Relaxed structures: Ba5Ga

Films of Ba5Ga with (110) faces were cut to different thicknesses. Each has the bulk's composition, and bare surfaces. The in-plane lattice was held at the bulk's, and all atoms relaxed.

Ba5Ga (P4/mmm), relaxed in PBEsol (GPAW):
{"group": "P4/mmm", "cell": {"a": 4.146, "c": 17.134}, "sites": [["Ba", "1a", 0, 0, 0], ["Ba", "2g", 0, 0, 0.3923], ["Ba", "2h", 0.5, 0.5, 0.191], ["Ga", "1d", 0.5, 0.5, 0.5]]}

Ba5Ga (P4/mmm), relaxed in rVV10 (our DFT code):
{"group": "P4/mmm", "cell": {"a": 4.205, "c": 17.238}, "sites": [["Ba", "1a", 0, 0, 0], ["Ba", "2g", 0, 0, 0.3898], ["Ba", "2h", 0.5, 0.5, 0.1902], ["Ga", "1d", 0.5, 0.5, 0.5]]}

The (110) surface of Ba5Ga (P4/mmm), 5.8 Å film, relaxed in r2SCAN (our DFT code):
12
Lattice="18.3619 0 0 0 5.9761 0 0 0 15.9219" pbc="T T F"
Ba 3.531 0 6.359
Ba 14.831 0 6.359
Ba 0 2.988 6.383
Ba 7.18 2.988 6.445
Ba 11.182 2.988 6.445
Ga 9.181 0 6.849
Ga 9.181 2.988 9.073
Ba 0 0 9.539
Ba 7.18 0 9.477
Ba 11.182 0 9.477
Ba 3.531 2.988 9.563
Ba 14.831 2.988 9.563

The (110) surface of Ba5Ga (P4/mmm), 5.8 Å film, relaxed in PBEsol (GPAW):
12
Lattice="17.1317 0 0 0 5.8634 0 0 0 15.9219" pbc="T T F"
Ba 3.242 0 6.392
Ba 13.889 0 6.392
Ba 0 2.932 6.416
Ba 6.6 2.932 6.448
Ba 10.532 2.932 6.448
Ga 8.566 0 6.882
Ga 8.566 2.932 9.04
Ba 0 0 9.506
Ba 6.6 0 9.474
Ba 10.532 0 9.474
Ba 3.242 2.932 9.53
Ba 13.889 2.932 9.53

The (110) surface of Ba5Ga (P4/mmm), 5.8 Å film, relaxed in rVV10 (our DFT code):
12
Lattice="17.237 0 0 0 5.9472 0 0 0 15.9219" pbc="T T F"
Ba 3.249 0 6.368
Ba 13.988 0 6.368
Ba 0 2.974 6.391
Ba 6.618 2.974 6.431
Ba 10.619 2.974 6.431
Ga 8.618 0 6.82
Ga 8.618 2.974 9.102
Ba 0 0 9.531
Ba 6.618 0 9.491
Ba 10.619 0 9.491
Ba 3.249 2.974 9.554
Ba 13.988 2.974 9.554

The (110) surface of Ba5Ga (P4/mmm), 8.8 Å film, relaxed in r2SCAN (our DFT code):
18
Lattice="18.3619 0 0 0 5.9761 0 0 0 18.8439" pbc="T T F"
Ba 3.637 0 6.209
Ba 14.725 0 6.209
Ba 0 2.988 6.174
Ba 7.281 2.988 6.551
Ba 11.081 2.988 6.551
Ga 9.181 0 6.656
Ba 0 0 9.422
Ba 7.211 0 9.422
Ba 11.151 0 9.422
Ba 3.401 2.988 9.422
Ga 9.181 2.988 9.422
Ba 14.96 2.988 9.422
Ga 9.181 0 12.188
Ba 7.281 2.988 12.293
Ba 11.081 2.988 12.293
Ba 3.637 0 12.635
Ba 14.725 0 12.635
Ba 0 2.988 12.67

The (110) surface of Ba5Ga (P4/mmm), 8.8 Å film, relaxed in PBEsol (GPAW):
18
Lattice="17.1317 0 0 0 5.8634 0 0 0 18.8439" pbc="T T F"
Ba 3.355 0 6.287
Ba 13.777 0 6.287
Ba 0 2.932 6.291
Ba 6.699 2.932 6.595
Ba 10.432 2.932 6.595
Ga 8.566 0 6.711
Ba 0 0 9.422
Ba 6.611 0 9.422
Ba 10.521 0 9.422
Ba 3.157 2.932 9.422
Ga 8.566 2.932 9.422
Ba 13.975 2.932 9.422
Ga 8.566 0 12.133
Ba 6.699 2.932 12.249
Ba 10.432 2.932 12.249
Ba 3.355 0 12.557
Ba 13.777 0 12.557
Ba 0 2.932 12.553

The (110) surface of Ba5Ga (P4/mmm), 8.8 Å film, relaxed in rVV10 (our DFT code):
18
Lattice="17.237 0 0 0 5.9472 0 0 0 18.8439" pbc="T T F"
Ba 0 2.974 6.248
Ba 3.338 0 6.251
Ba 13.899 0 6.251
Ba 6.7 2.974 6.535
Ba 10.537 2.974 6.535
Ga 8.618 0 6.645
Ba 0 0 9.422
Ba 6.616 0 9.422
Ba 10.621 0 9.422
Ba 3.171 2.974 9.422
Ga 8.618 2.974 9.422
Ba 14.066 2.974 9.422
Ga 8.618 0 12.199
Ba 6.7 2.974 12.309
Ba 10.537 2.974 12.309
Ba 3.338 0 12.593
Ba 13.899 0 12.593
Ba 0 2.974 12.596

The (110) surface of Ba5Ga (P4/mmm), 11.7 Å film, relaxed in r2SCAN (our DFT code):
24
Lattice="18.3619 0 0 0 5.9761 0 0 0 21.7658" pbc="T T F"
Ba 0 2.988 5.962
Ba 3.669 0 6.138
Ba 14.693 0 6.138
Ba 7.283 2.988 6.496
Ba 11.078 2.988 6.496
Ga 9.181 0 6.647
Ba 0 0 9.205
Ba 3.439 2.988 9.307
Ba 14.922 2.988 9.307
Ga 9.181 2.988 9.379
Ba 7.265 0 9.467
Ba 11.097 0 9.467
Ba 7.265 2.988 12.299
Ba 11.097 2.988 12.299
Ga 9.181 0 12.387
Ba 3.439 0 12.459
Ba 14.922 0 12.459
Ba 0 2.988 12.561
Ga 9.181 2.988 15.119
Ba 7.283 0 15.27
Ba 11.078 0 15.27
Ba 3.669 2.988 15.628
Ba 14.693 2.988 15.628
Ba 0 0 15.804

The (110) surface of Ba5Ga (P4/mmm), 11.7 Å film, relaxed in PBEsol (GPAW):
24
Lattice="17.1317 0 0 0 5.8634 0 0 0 21.7658" pbc="T T F"
Ba 0 2.932 6.134
Ba 3.373 0 6.278
Ba 13.759 0 6.278
Ba 6.697 2.932 6.558
Ba 10.434 2.932 6.558
Ga 8.566 0 6.728
Ba 0 0 9.272
Ba 3.183 2.932 9.369
Ga 8.566 2.932 9.392
Ba 13.949 2.932 9.369
Ba 6.678 0 9.504
Ba 10.454 0 9.504
Ba 6.678 2.932 12.262
Ba 10.454 2.932 12.262
Ba 3.183 0 12.397
Ga 8.566 0 12.374
Ba 13.949 0 12.397
Ba 0 2.932 12.494
Ga 8.566 2.932 15.038
Ba 6.697 0 15.208
Ba 10.434 0 15.208
Ba 3.373 2.932 15.488
Ba 13.759 2.932 15.488
Ba 0 0 15.632

The (110) surface of Ba5Ga (P4/mmm), 11.7 Å film, relaxed in rVV10 (our DFT code):
24
Lattice="17.237 0 0 0 5.9472 0 0 0 21.7658" pbc="T T F"
Ba 0 2.974 6.095
Ba 3.349 0 6.229
Ba 13.888 0 6.229
Ba 6.696 2.974 6.482
Ba 10.541 2.974 6.482
Ga 8.618 0 6.651
Ba 0 0 9.269
Ba 3.193 2.974 9.356
Ga 8.618 2.974 9.363
Ba 14.044 2.974 9.356
Ba 6.665 0 9.473
Ba 10.572 0 9.473
Ba 6.665 2.974 12.292
Ba 10.572 2.974 12.292
Ba 3.193 0 12.41
Ga 8.618 0 12.403
Ba 14.044 0 12.41
Ba 0 2.974 12.497
Ga 8.618 2.974 15.115
Ba 6.696 0 15.283
Ba 10.541 0 15.283
Ba 3.349 2.974 15.537
Ba 13.888 2.974 15.537
Ba 0 0 15.671
